Relaxed structures: Mn12Co12WGe11

A second W atom was put on Ge sites at different distances from the first, in W-doped MnCoGe. All runs used one cell of 36 atoms, in which the atoms and the lattice relaxed.

Mn12Co12WGe11 (P-62m), spin-polarized, relaxed in PBEsol:
{"group": "P-62m", "cell": {"a": 6.976, "c": 10.008}, "sites": [["Co", "2e", 0, 0, 0.2598], ["Co", "3f", 0, 0.3441, 0], ["Co", "3g", 0, 0.3329, 0.5], ["Co", "4h", "1/3", "2/3", 0.2492], ["Ge", "1b", 0, 0, 0.5], ["Ge", "2c", "1/3", "2/3", 0], ["Ge", "2d", "1/3", "2/3", 0.5], ["Ge", "6i", 0, 0.3321, 0.2458], ["Mn", "6i", 0, 0.6642, 0.3738], ["Mn", "6i", 0, 0.6708, 0.1237], ["W", "1a", 0, 0, 0]]}

Mn6Co6WGe5 (Cm), close pair, spin-polarized, relaxed in PBEsol:
{"group": "Cm", "cell": {"a": 7.008, "b": 12.034, "c": 10.006, "beta": 90.85}, "sites": [["Co", "2a", 0.3343, 0, 0.8793], ["Co", "2a", 0.3417, 0, 0.4004], ["Co", "2a", 0.4915, 0.5, 0.0994], ["Co", "2a", 0.499, 0.5, 0.6206], ["Co", "4b", 0.0011, 0.3283, 0.1137], ["Co", "4b", 0.3322, 0.3283, 0.3863], ["Co", "4b", 0.3348, 0.3344, 0.8854], ["Co", "4b", 0.4986, 0.1656, 0.6149], ["Ge", "2a", 0.0024, 0, 0.8625], ["Ge", "2a", 0.331, 0, 0.6374], ["Ge", "4b", 0.0009, 0.3359, 0.3588], ["Ge", "4b", 0.0011, 0.3327, 0.8678], ["Ge", "4b", 0.3322, 0.3328, 0.6322], ["Ge", "4b", 0.3324, 0.3359, 0.1413], ["Mn", "2a", 0.1552, 0.5, 0.9997], ["Mn", "2a", 0.1666, 0.5, 0.25], ["Mn", "2a", 0.1667, 0.5, 0.75], ["Mn", "2a", 0.178, 0.5, 0.5003], ["Mn", "4b", 0.1614, 0.1657, 0.5003], ["Mn", "4b", 0.1667, 0.1649, 0.25], ["Mn", "4b", 0.1667, 0.1681, 0.75], ["Mn", "4b", 0.172, 0.1657, 0.9997], ["W", "2a", 0.0024, 0, 0.3466], ["W", "2a", 0.3309, 0, 0.1533]]}

Mn6Co6WGe5 (P-62m), middle pair, spin-polarized, relaxed in PBEsol:
{"group": "P-62m", "cell": {"a": 6.983, "c": 9.98}, "sites": [["Co", "2e", 0, 0, 0.249], ["Co", "3f", 0, 0.322, 0], ["Co", "3g", 0, 0.3337, 0.5], ["Co", "4h", "1/3", "2/3", 0.2594], ["Ge", "1a", 0, 0, 0], ["Ge", "1b", 0, 0, 0.5], ["Ge", "2d", "1/3", "2/3", 0.5], ["Ge", "6i", 0, 0.3346, 0.2413], ["Mn", "6i", 0, 0.661, 0.1218], ["Mn", "6i", 0, 0.6687, 0.3731], ["W", "2c", "1/3", "2/3", 0]]}

Mn6Co6WGe5 (P-62m), far pair, spin-polarized, relaxed in PBEsol:
{"group": "P-62m", "cell": {"a": 6.991, "c": 5.009}, "sites": [["Co", "1b", 0, 0, 0.5], ["Co", "2d", "1/3", "2/3", 0.5], ["Co", "3f", 0, 0.3416, 0], ["Ge", "2c", "1/3", "2/3", 0], ["Ge", "3g", 0, 0.3314, 0.5], ["Mn", "6i", 0, 0.6675, 0.2511], ["W", "1a", 0, 0, 0]]}
